Relaxed structures: Au2GaAlS4

In Au2GaAlS4, every Au atom was replaced by Cu, Ag or Hg. Each began in the structure of Au2GaAlS4, and the atoms and the lattice relaxed within its symmetry.

Hg2GaAlS4 (I-4), held on the lattice of Au2GaAlS4, relaxed in PBE (VASP):
{"group": "I-4", "cell": {"a": 5.667, "c": 10.719}, "sites": [["Al", "2d", 0, 0.5, 0.75], ["Ga", "2a", 0, 0, 0], ["Hg", "2b", 0, 0, 0.5], ["Hg", "2c", 0, 0.5, 0.25], ["S", "8g", 0.1882, 0.2513, 0.8727]]}
